Ti2HfVSi8 (C222)

Ti2HfVSi8 was derived from TiNbSi4 (F222; itself made from TiSi2 by substitution) by replacing 50% of the Nb by V in an ordered pattern, then replacing Nb by Hf.

We optimised the atoms and lattice with plane-wave r2SCAN in VASP, keeping the symmetry. For comparison we relaxed it with PBE (GPAW) and the machine-learned potential PET-MAD-S 1.6.

Computing times, on virtual CPUs of a shared server
Method | k-points | One run
r2SCAN (VASP) | 7×6×6 | not given
r2SCAN (GPAW) | 7×6×6 | 4.4 min on 8 CPUs
PBE (GPAW) | 7×6×6 | 2.5 min on 4 CPUs
LAK (VASP) | 7×6×6 | not given
PET-MAD-S 1.6 | n/a | under 1 s on 1 CPU
One run is the wall time to compute the 12-atom cell from scratch, at fixed geometry with those k-points, plus any analysis of its bands, orbitals and charges, which differs between methods.

The density of states is a broadened average over interpolated bands, and can be 20% or more from the value at the Fermi level itself.

Method | Formation energy (eV/atom) | Volume per atom (Å³) | Bulk modulus (GPa) | Density of states within 0.4 eV of E_F (states/eV per atom)
r2SCAN | −0.472 | 14.10 | n/a | 0.28
PBE | −0.503 | 14.39 | n/a | 0.32
PET-MAD-S 1.6 | −0.478 | 14.04 | 136 | n/a

It has no band gap in r2SCAN, and the states at the Fermi level are mainly Ti d and V d. Local-orbital PBEsol in the program CP2K disagrees on the formation energy, giving −0.635 eV/atom.

At 0 K, PET-MAD-S 1.6 finds no imaginary vibration in a supercell of 24 atoms.

Orthorhombic, C222 (No. 21), with a = 8.259 Å, b = 8.552 Å, c = 4.792 Å
Si 8l (0.090, 0.742, 0.241), 4f (0.344, 0, 1/2), 4e (0.172, 0, 0)
Ti 4k (1/4, 1/4, 0.254)
V 2b (0, 1/2, 0)
Hf 2d (0, 0, 1/2)